Relaxed structures: Sn3SeTe2

A uniaxial stress strained Sn3SeTe2 along [001]. Positive strain is tensile. The atoms and the rest of the lattice relaxed, so that the only stress is the imposed one.

Sn3SeTe2 (I4/mmm), unstable to distortion according to a learned potential, relaxed in MS-B86bl (VASP):
{"group": "I4/mmm", "cell": {"a": 4.418, "c": 18.711}, "sites": [["Se", "2b", 0, 0, 0.5], ["Sn", "2a", 0, 0, 0], ["Sn", "4e", 0, 0, 0.3401], ["Te", "4e", 0, 0, 0.1685]]}

Sn3SeTe2 (I4/mmm), +0.5% uniaxial strain along [001], relaxed in r2SCAN (VASP):
{"group": "I4/mmm", "cell": {"a": 4.429, "c": 18.841}, "sites": [["Se", "2b", 0, 0, 0.5], ["Sn", "2a", 0, 0, 0], ["Sn", "4e", 0, 0, 0.3401], ["Te", "4e", 0, 0, 0.1681]]}

Sn3SeTe2 (I4/mmm), +0.5% uniaxial strain along [001], relaxed in PBEsol (VASP):
{"group": "I4/mmm", "cell": {"a": 4.374, "c": 18.616}, "sites": [["Se", "2b", 0, 0, 0.5], ["Sn", "2a", 0, 0, 0], ["Sn", "4e", 0, 0, 0.3403], ["Te", "4e", 0, 0, 0.1687]]}

Sn3SeTe2 (I4/mmm), +0.5% uniaxial strain along [001], relaxed in MS-B86bl (VASP):
{"group": "I4/mmm", "cell": {"a": 4.417, "c": 18.803}, "sites": [["Se", "2b", 0, 0, 0.5], ["Sn", "2a", 0, 0, 0], ["Sn", "4e", 0, 0, 0.3401], ["Te", "4e", 0, 0, 0.1684]]}

Sn3SeTe2 (I4/mmm), +0.5% uniaxial strain along [001], relaxed in WC (SIESTA):
{"group": "I4/mmm", "cell": {"a": 4.401, "c": 18.729}, "sites": [["Se", "2b", 0, 0, 0.5], ["Sn", "2a", 0, 0, 0], ["Sn", "4e", 0, 0, 0.34], ["Te", "4e", 0, 0, 0.1691]]}

Sn3SeTe2 (I4/mmm), +1% uniaxial strain along [001], relaxed in r2SCAN (VASP):
{"group": "I4/mmm", "cell": {"a": 4.428, "c": 18.935}, "sites": [["Se", "2b", 0, 0, 0.5], ["Sn", "2a", 0, 0, 0], ["Sn", "4e", 0, 0, 0.3403], ["Te", "4e", 0, 0, 0.168]]}

Sn3SeTe2 (I4/mmm), +1% uniaxial strain along [001], relaxed in PBEsol (VASP):
{"group": "I4/mmm", "cell": {"a": 4.372, "c": 18.709}, "sites": [["Se", "2b", 0, 0, 0.5], ["Sn", "2a", 0, 0, 0], ["Sn", "4e", 0, 0, 0.3405], ["Te", "4e", 0, 0, 0.1687]]}

Sn3SeTe2 (I4/mmm), +1% uniaxial strain along [001], relaxed in MS-B86bl (VASP):
{"group": "I4/mmm", "cell": {"a": 4.416, "c": 18.896}, "sites": [["Se", "2b", 0, 0, 0.5], ["Sn", "2a", 0, 0, 0], ["Sn", "4e", 0, 0, 0.3403], ["Te", "4e", 0, 0, 0.1683]]}

Sn3SeTe2 (I4/mmm), +1% uniaxial strain along [001], relaxed in WC (SIESTA):
{"group": "I4/mmm", "cell": {"a": 4.399, "c": 18.822}, "sites": [["Se", "2b", 0, 0, 0.5], ["Sn", "2a", 0, 0, 0], ["Sn", "4e", 0, 0, 0.3401], ["Te", "4e", 0, 0, 0.1692]]}

Sn3SeTe2 (I4/mmm), +1.5% uniaxial strain along [001], relaxed in r2SCAN (VASP):
{"group": "I4/mmm", "cell": {"a": 4.427, "c": 19.028}, "sites": [["Se", "2b", 0, 0, 0.5], ["Sn", "2a", 0, 0, 0], ["Sn", "4e", 0, 0, 0.3404], ["Te", "4e", 0, 0, 0.1679]]}

Sn3SeTe2 (I4/mmm), +1.5% uniaxial strain along [001], relaxed in PBEsol (VASP):
{"group": "I4/mmm", "cell": {"a": 4.371, "c": 18.802}, "sites": [["Se", "2b", 0, 0, 0.5], ["Sn", "2a", 0, 0, 0], ["Sn", "4e", 0, 0, 0.3407], ["Te", "4e", 0, 0, 0.1686]]}

Sn3SeTe2 (I4/mmm), +1.5% uniaxial strain along [001], relaxed in MS-B86bl (VASP):
{"group": "I4/mmm", "cell": {"a": 4.415, "c": 18.99}, "sites": [["Se", "2b", 0, 0, 0.5], ["Sn", "2a", 0, 0, 0], ["Sn", "4e", 0, 0, 0.3402], ["Te", "4e", 0, 0, 0.1682]]}

Sn3SeTe2 (I4/mmm), +1.5% uniaxial strain along [001], relaxed in WC (SIESTA):
{"group": "I4/mmm", "cell": {"a": 4.398, "c": 18.916}, "sites": [["Se", "2b", 0, 0, 0.5], ["Sn", "2a", 0, 0, 0], ["Sn", "4e", 0, 0, 0.3401], ["Te", "4e", 0, 0, 0.1691]]}

Sn3SeTe2 (I4/mmm), +1.5% uniaxial strain along [001], other dimensions held, relaxed in r2SCAN (VASP):
{"group": "I4/mmm", "cell": {"a": 4.431, "c": 19.028}, "sites": [["Se", "2b", 0, 0, 0.5], ["Sn", "2a", 0, 0, 0], ["Sn", "4e", 0, 0, 0.3404], ["Te", "4e", 0, 0, 0.1678]]}

Sn3SeTe2 (I4/mmm), +1.5% uniaxial strain along [001], other dimensions held, relaxed in PBEsol (VASP):
{"group": "I4/mmm", "cell": {"a": 4.375, "c": 18.802}, "sites": [["Se", "2b", 0, 0, 0.5], ["Sn", "2a", 0, 0, 0], ["Sn", "4e", 0, 0, 0.3406], ["Te", "4e", 0, 0, 0.1686]]}

Sn3SeTe2 (I4/mmm), +1.5% uniaxial strain along [001], other dimensions held, relaxed in MS-B86bl (VASP):
{"group": "I4/mmm", "cell": {"a": 4.417, "c": 18.99}, "sites": [["Se", "2b", 0, 0, 0.5], ["Sn", "2a", 0, 0, 0], ["Sn", "4e", 0, 0, 0.3402], ["Te", "4e", 0, 0, 0.1682]]}

Sn3SeTe2 (I4/mmm), +1.5% uniaxial strain along [001], other dimensions held, relaxed in WC (SIESTA):
{"group": "I4/mmm", "cell": {"a": 4.402, "c": 18.916}, "sites": [["Se", "2b", 0, 0, 0.5], ["Sn", "2a", 0, 0, 0], ["Sn", "4e", 0, 0, 0.3401], ["Te", "4e", 0, 0, 0.1691]]}
